Pb3Ge2Sn (Imm2)

This crystal was derived from Si3Ge2Sn (Imm2; itself made from Ge by substitution) by replacing Si by Pb.

Structure relaxed by r2SCAN in our DFT code. Relaxed separately: PBEsol (our DFT code), the hybrid HISS (our DFT code) and AM05 (VASP).

Computing times, on virtual CPUs of a shared AMD EPYC server
Method | k-points | One run
r2SCAN (our DFT code) | 8×8×8 | 2.2 min on 1 CPU
PBEsol (our DFT code) | 8×8×8 | 82 s on 1 CPU
AM05 (VASP) | 8×8×8 | not given
r2SCAN+SOC (VASP) | 8×8×8 | not given
revTPSS (VASP) | 8×8×8 | not given
TASK (VASP) | 8×8×8 | not given
HISS (our DFT code) | 8×8×8 | 76 s on 12 CPUs
HSE06 (VASP) | 5×5×5 | not given
One run is the wall time to compute the 6-atom cell from scratch, at fixed geometry with those k-points, plus any analysis of its bands, orbitals and charges, which differs between methods.

A machine-learned potential finds that this structure, once disturbed, distorts and gains at least 54 meV per atom. HISS tends to make a metal's bands too wide and its moments too large, so a GGA is often nearer to measurement. HISS is a doubly range-separated hybrid on PBE, with exact exchange only at middle range. The density of states is a broadened average over interpolated bands, and can be 20% or more from the value at the Fermi level itself.

Formation energy (eV/atom): r2SCAN gives 0.207, PBEsol gives 0.261, AM05 gives 0.256
Volume per atom (Å³): r2SCAN gives 34.09, PBEsol gives 33.63, HISS gives 33.09, AM05 gives 34.09
Density of states at E_F (states/eV per atom): r2SCAN gives 0.20, PBEsol gives 0.22, HISS gives 0.16, AM05 gives 0.22
Highest phonon at Γ (cm⁻¹): r2SCAN gives 208, PBEsol gives 212

It has no band gap in r2SCAN, and the states at the Fermi level are mainly Pb p and Ge p. It has none in HISS either. The machine-learned potential PET-OMat-S has no result, as it relaxes the crystal to another structure.

At 0 K, r2SCAN finds no imaginary vibration at the zone centre. In r2SCAN it is unstable against its elements.

{"space_group": "Imm2 (No. 44)", "abc_angstrom": [4.413, 4.613, 20.093], "angles": [90, 90, 90], "sites": [["Pb", "2a", 0, 0, 0.347], ["Pb", "2a", 0, 0, 0.6679], ["Pb", "2b", 0, 0.5, 0.0671], ["Ge", "2a", 0, 0, 0.99], ["Ge", "2b", 0, 0.5, 0.424], ["Sn", "2b", 0.5, 0, 0.254]]}